Cubic PdGa7 from first principles

PdGa7 was derived from PdZn7 (Fm-3m) by replacing Zn by Ga.

r2SCAN: meta-GGA DFT (our DFT code), gave the structure
HSE06: hybrid DFT (our DFT code), relaxed for itself
PBEsol: plane-wave DFT (our DFT code), relaxed for itself
PET-OMAD-S: machine-learned potential, relaxed for itself

Computing times, on virtual CPUs of a shared AMD EPYC server
Method | k-points | One run
r2SCAN (our DFT code) | 9×9×9 | 36 s on 1 CPU
PBEsol (our DFT code) | 9×9×9 | 16 s on 1 CPU
TPSS (VASP) | 9×9×9 | not given
HSE06 (our DFT code) | 7×7×7 | 28 s on 8 CPUs
PET-OMAD-S | n/a | under 1 s on 1 CPU
PBEsol+DMFT (w2dynamics) | 12×12×12 | not given
One run is the wall time to compute the 8-atom cell from scratch, at fixed geometry with those k-points, plus any analysis of its bands, orbitals and charges, which differs between methods. DMFT's k-points and times are for primitive cells, which can have fewer atoms, and one run covers its bands and all the iterations of its loop.

A machine-learned potential finds that this structure, once disturbed, distorts and gains at least 64 meV per atom. HSE06 tends to make a metal's bands too wide and its moments too large, so a GGA is often nearer to measurement. The density of states is a broadened average over interpolated bands, and can be 20% or more from the value at the Fermi level itself.

Method | Formation energy (eV/atom) | Volume per atom (Å³) | Density of states at E_F (states/eV per atom) | Highest phonon at Γ (cm⁻¹)
r2SCAN | 0.003 | 16.58 | 0.38 | n/a
HSE06 | −0.088 | 16.90 | 0.34 | n/a
PBEsol | −0.091 | 16.46 | 0.41 | 186
PET-OMAD-S | −0.074 | 16.66 | n/a | 174

It has no band gap in r2SCAN, and the states at the Fermi level are mainly Ga p and Ga s. It has none in HSE06 either. Dynamical mean-field theory (PBEsol+DMFT in w2dynamics; U = 5.1 eV and J = 0.7 eV on Pd d) describes the paramagnet at 600 K. Such results depend on U and J. The paramagnet is a Fermi liquid. It has a mass enhancement of 1.0 and no large unscreened d moment.

At 0 K, PBEsol finds almost no stiffness against one strain.

The crystal is cubic (Fm-3m). Its primitive cell in fractional coordinates:
a, b, c = 5.725, 5.725, 5.725 Å; α, β, γ = 60°, 60°, 60°
Ga 0.5 0.5 0.5
Ga 0.5 0 0
Ga 0.5 0 0.5
Ga 0 0.5 0.5
Ga 0 0.5 0
Ga 0.5 0.5 0
Ga 0 0 0.5
Pd 0 0 0